Relaxed structures: Sn5GeN8

In Sn5GeN8, every Ge atom was replaced by Si, Zr or Hf. Each began in the structure of Sn5GeN8, and the atoms and the lattice relaxed within its symmetry.

Sn5GeN8 (R-3m), relaxed in PBEsol (GPAW):
{"group": "R-3m", "cell": {"a": 6.306, "c": 15.375}, "sites": [["Ge", "3a", 0, 0, 0], ["N", "6c", 0, 0, 0.2401], ["N", "18h", 0.033, 0.5165, 0.7485], ["Sn", "6c", 0, 0, 0.3733], ["Sn", "9d", 0, 0.5, 0.5]]}

Sn5GeN8 (R-3m), relaxed in AM05 (VASP):
{"group": "R-3m", "cell": {"a": 6.328, "c": 15.427}, "sites": [["Ge", "3a", 0, 0, 0], ["N", "6c", 0, 0, 0.2401], ["N", "18h", 0.0331, 0.5165, 0.7486], ["Sn", "6c", 0, 0, 0.3733], ["Sn", "9d", 0, 0.5, 0.5]]}

Sn5SiN8 (R-3m), relaxed in r2SCAN (VASP):
{"group": "R-3m", "cell": {"a": 6.265, "c": 15.284}, "sites": [["N", "6c", 0, 0, 0.2395], ["N", "18h", 0.0402, 0.5201, 0.7451], ["Si", "3a", 0, 0, 0], ["Sn", "6c", 0, 0, 0.3725], ["Sn", "9d", 0, 0.5, 0.5]]}

ZrSn5N8 (R-3m), relaxed in PBEsol (GPAW):
{"group": "R-3m", "cell": {"a": 6.423, "c": 15.527}, "sites": [["N", "6c", 0, 0, 0.2405], ["N", "18h", 0.0211, 0.5106, 0.7523], ["Sn", "6c", 0, 0, 0.3774], ["Sn", "9d", 0, 0.5, 0.5], ["Zr", "3a", 0, 0, 0]]}

ZrSn5N8 (R-3m), relaxed in AM05 (VASP):
{"group": "R-3m", "cell": {"a": 6.44, "c": 15.579}, "sites": [["N", "6c", 0, 0, 0.2405], ["N", "18h", 0.0216, 0.5108, 0.7523], ["Sn", "6c", 0, 0, 0.3774], ["Sn", "9d", 0, 0.5, 0.5], ["Zr", "3a", 0, 0, 0]]}

HfSn5N8 (R-3m), relaxed in PBEsol (GPAW):
{"group": "R-3m", "cell": {"a": 6.412, "c": 15.535}, "sites": [["Hf", "3a", 0, 0, 0], ["N", "6c", 0, 0, 0.2405], ["N", "18h", 0.0219, 0.511, 0.7521], ["Sn", "6c", 0, 0, 0.3769], ["Sn", "9d", 0, 0.5, 0.5]]}

HfSn5N8 (R-3m), relaxed in AM05 (VASP):
{"group": "R-3m", "cell": {"a": 6.423, "c": 15.561}, "sites": [["Hf", "3a", 0, 0, 0], ["N", "6c", 0, 0, 0.2404], ["N", "18h", 0.0232, 0.5116, 0.7516], ["Sn", "6c", 0, 0, 0.3769], ["Sn", "9d", 0, 0.5, 0.5]]}

Sn5SiN8 (R-3m), held on the lattice of Sn5GeN8, relaxed in r2SCAN (VASP):
{"group": "R-3m", "cell": {"a": 6.32, "c": 15.405}, "sites": [["N", "6c", 0, 0, 0.2393], ["N", "18h", 0.0407, 0.5203, 0.7453], ["Si", "3a", 0, 0, 0], ["Sn", "6c", 0, 0, 0.3722], ["Sn", "9d", 0, 0.5, 0.5]]}

Sn5SiN8 (R-3m), held on the lattice of Sn5GeN8, relaxed in PBEsol (GPAW):
{"group": "R-3m", "cell": {"a": 6.306, "c": 15.375}, "sites": [["N", "6c", 0, 0, 0.2393], ["N", "18h", 0.0406, 0.5203, 0.7453], ["Si", "3a", 0, 0, 0], ["Sn", "6c", 0, 0, 0.3724], ["Sn", "9d", 0, 0.5, 0.5]]}

Sn5SiN8 (R-3m), held on the lattice of Sn5GeN8, relaxed in AM05 (VASP):
{"group": "R-3m", "cell": {"a": 6.328, "c": 15.427}, "sites": [["N", "6c", 0, 0, 0.2393], ["N", "18h", 0.0414, 0.5207, 0.7451], ["Si", "3a", 0, 0, 0], ["Sn", "6c", 0, 0, 0.3723], ["Sn", "9d", 0, 0.5, 0.5]]}
